SiWO5 (I4mm)

This crystal was modelled from SnWO5 (I4mm; itself made from Ta2O5 by substitution) by replacing Sn by Si.

Structure relaxed by PBEsol in the program VASP. Also run on that structure: the hybrid HSE06@PBE (GPAW). Relaxed separately: the machine-learned potential CHGNet 0.3.0.

Computing times, on virtual CPUs of a shared server
Method | k-points | One run
PBEsol (VASP) | 7×7×7 | not given
HSE06@PBE (GPAW) | 4×4×4 | 5.8 min on 2 CPUs
CHGNet 0.3.0 | n/a | under 1 s on 1 CPU
One run is the wall time to compute the 7-atom cell from scratch, at fixed geometry with those k-points, plus any analysis of its bands, orbitals and charges, which differs between methods.

A machine-learned potential finds that this structure, once disturbed, distorts and gains at least 91 meV per atom. Spin-orbit coupling is left out of the properties listed below, though the crystal holds W.

Property | Method and value
Band gap (eV) | PBEsol gives 1.61, HSE06@PBE gives 3.51
Formation energy (eV/atom) | PBEsol gives −2.257
Volume per atom (Å³) | PBEsol gives 14.82, CHGNet 0.3.0 gives 15.07

In PBEsol the gap is indirect; the valence edge is mainly O p; the conduction edge is mainly W d.

At 0 K, CHGNet 0.3.0 finds it unstable, with imaginary vibration at the zone centre (down to 27i cm⁻¹).

The crystal is tetragonal (I4mm). Its primitive cell in JSON:
{"lattice_angstrom": [[-2.4615, 2.4615, 4.2798], [2.4615, -2.4615, 4.2798], [2.4615, 2.4615, -4.2798]], "species": ["O", "O", "O", "O", "O", "Si", "W"], "fractional": [[0.9926, 0.9926, 0.0], [0.5123, 0.9925, 0.0], [0.9925, 0.5123, 0.0], [0.9925, 0.9925, 0.4802], [0.5123, 0.5123, 0.5198], [0.795, 0.795, 0.0], [0.2028, 0.2028, 0.0]]}

Si has 5 O at 1.69 to 1.71 Å; W has 5 O at 1.80 to 1.86 Å.